Relaxed structures: Cd2HfSnO6

In Cd2HfSnO6, one Sn atom in 4 was replaced by Al, In or Bi. All runs used one cell of 40 atoms, in which the atoms and the lattice relaxed.

Cd2HfSnO6 (R3), relaxed in r2SCAN:
{"group": "R3", "cell": {"a": 5.534, "c": 14.211}, "sites": [["Cd", "3a", 0, 0, 0.0002], ["Cd", "3a", 0, 0, 0.4962], ["Hf", "3a", 0, 0, 0.2268], ["O", "9b", 0.0644, 0.3431, 0.8002], ["O", "9b", 0.0658, 0.7196, 0.3013], ["Sn", "3a", 0, 0, 0.7253]]}

Al substituting for Sn in Cd2HfSnO6 (R3), 1 in 4, spin-polarized, relaxed in r2SCAN:
{"group": "R3", "cell": {"a": 10.988, "c": 14.129}, "sites": [["Al", "3a", 0, 0, 0.274], ["Cd", "3a", 0, 0, 0.4935], ["Cd", "3a", 0, 0, 0.9995], ["Cd", "9b", 0.01, 0.5034, 0.9997], ["Cd", "9b", 0.1692, 0.8276, 0.8419], ["Hf", "3a", 0, 0, 0.7727], ["Hf", "9b", 0.0003, 0.5001, 0.7734], ["O", "9b", 0.0272, 0.1722, 0.6986], ["O", "9b", 0.0313, 0.3631, 0.1966], ["O", "9b", 0.0337, 0.6764, 0.7016], ["O", "9b", 0.0374, 0.8738, 0.2023], ["O", "9b", 0.1386, 0.467, 0.6973], ["O", "9b", 0.1406, 0.6735, 0.2008], ["O", "9b", 0.1574, 0.0356, 0.3602], ["O", "9b", 0.1614, 0.138, 0.8681], ["Sn", "9b", 0.0015, 0.501, 0.2755]]}

Al substituting for Sn in Cd2HfSnO6 (R3), 1 in 4, spin-polarized, relaxed in PBEsol:
{"group": "R3", "cell": {"a": 10.96, "c": 14.142}, "sites": [["Al", "3a", 0, 0, 0.2738], ["Cd", "3a", 0, 0, 0.4924], ["Cd", "3a", 0, 0, 0.9988], ["Cd", "9b", 0.0106, 0.5034, 0.9987], ["Cd", "9b", 0.169, 0.827, 0.8421], ["Hf", "3a", 0, 0, 0.7727], ["Hf", "9b", 0.0005, 0.5004, 0.7736], ["O", "9b", 0.0258, 0.1718, 0.699], ["O", "9b", 0.0304, 0.3617, 0.1967], ["O", "9b", 0.0321, 0.6762, 0.7018], ["O", "9b", 0.0371, 0.8728, 0.2021], ["O", "9b", 0.1399, 0.468, 0.6978], ["O", "9b", 0.142, 0.6739, 0.2006], ["O", "9b", 0.1578, 0.0353, 0.3602], ["O", "9b", 0.1608, 0.1387, 0.8681], ["Sn", "9b", 0.0017, 0.5011, 0.2756]]}

In substituting for Sn in Cd2HfSnO6 (R3), 1 in 4, spin-polarized, relaxed in r2SCAN:
{"group": "R3", "cell": {"a": 11.083, "c": 14.322}, "sites": [["Cd", "3a", 0, 0, 0.4939], ["Cd", "3a", 0, 0, 0.9972], ["Cd", "9b", 0.0013, 0.5013, 0.9968], ["Cd", "9b", 0.0016, 0.5011, 0.5032], ["Hf", "3a", 0, 0, 0.7723], ["Hf", "9b", 0.0011, 0.501, 0.7729], ["In", "3a", 0, 0, 0.2731], ["O", "9b", 0.0314, 0.3582, 0.202], ["O", "9b", 0.032, 0.8524, 0.2], ["O", "9b", 0.0328, 0.1738, 0.6998], ["O", "9b", 0.0331, 0.673, 0.6975], ["O", "9b", 0.1405, 0.6707, 0.2003], ["O", "9b", 0.1413, 0.4678, 0.6992], ["O", "9b", 0.1618, 0.1327, 0.8665], ["O", "9b", 0.1622, 0.0234, 0.3706], ["Sn", "9b", 0.0006, 0.4996, 0.2748]]}

In substituting for Sn in Cd2HfSnO6 (R3), 1 in 4, spin-polarized, relaxed in PBEsol:
{"group": "R3", "cell": {"a": 11.055, "c": 14.328}, "sites": [["Cd", "3a", 0, 0, 0.4937], ["Cd", "3a", 0, 0, 0.9967], ["Cd", "9b", 0.0013, 0.501, 0.5029], ["Cd", "9b", 0.0017, 0.5014, 0.9959], ["Hf", "3a", 0, 0, 0.7725], ["Hf", "9b", 0.001, 0.5011, 0.773], ["In", "3a", 0, 0, 0.2731], ["O", "9b", 0.0307, 0.357, 0.2018], ["O", "9b", 0.0314, 0.1735, 0.7001], ["O", "9b", 0.0315, 0.8517, 0.2], ["O", "9b", 0.032, 0.6731, 0.6979], ["O", "9b", 0.1417, 0.6714, 0.2004], ["O", "9b", 0.1422, 0.4689, 0.6994], ["O", "9b", 0.1611, 0.1334, 0.8667], ["O", "9b", 0.1624, 0.0226, 0.3706], ["Sn", "9b", 0.0007, 0.4997, 0.2748]]}

Bi substituting for Sn in Cd2HfSnO6 (R3), 1 in 4, spin-polarized, relaxed in r2SCAN:
{"group": "R3", "cell": {"a": 11.133, "c": 14.335}, "sites": [["Bi", "3a", 0, 0, 0.2725], ["Cd", "3a", 0, 0, 0.5041], ["Cd", "3a", 0, 0, 0.9971], ["Cd", "9b", 0.0066, 0.5016, 0.5008], ["Cd", "9b", 0.1677, 0.8286, 0.3312], ["Hf", "3a", 0, 0, 0.7727], ["Hf", "9b", 0.1664, 0.8324, 0.1058], ["O", "9b", 0.0285, 0.8441, 0.1997], ["O", "9b", 0.0324, 0.3575, 0.203], ["O", "9b", 0.0329, 0.6708, 0.6959], ["O", "9b", 0.0362, 0.174, 0.6992], ["O", "9b", 0.1395, 0.6695, 0.1994], ["O", "9b", 0.1416, 0.468, 0.7002], ["O", "9b", 0.1619, 0.0179, 0.3722], ["O", "9b", 0.162, 0.1306, 0.8653], ["Sn", "9b", 0.1662, 0.3338, 0.6075]]}

Bi substituting for Sn in Cd2HfSnO6 (R3), 1 in 4, spin-polarized, relaxed in PBEsol:
{"group": "R3", "cell": {"a": 11.107, "c": 14.34}, "sites": [["Bi", "3a", 0, 0, 0.2732], ["Cd", "3a", 0, 0, 0.5043], ["Cd", "3a", 0, 0, 0.9972], ["Cd", "9b", 0.0063, 0.5014, 0.5007], ["Cd", "9b", 0.168, 0.8288, 0.3306], ["Hf", "3a", 0, 0, 0.773], ["Hf", "9b", 0.1663, 0.8325, 0.106], ["O", "9b", 0.0277, 0.8445, 0.1988], ["O", "9b", 0.0313, 0.6703, 0.6961], ["O", "9b", 0.032, 0.3566, 0.203], ["O", "9b", 0.0352, 0.1738, 0.6996], ["O", "9b", 0.1407, 0.6705, 0.1995], ["O", "9b", 0.1425, 0.4689, 0.7004], ["O", "9b", 0.1613, 0.1316, 0.8655], ["O", "9b", 0.1625, 0.0172, 0.3721], ["Sn", "9b", 0.1664, 0.3339, 0.6076]]}
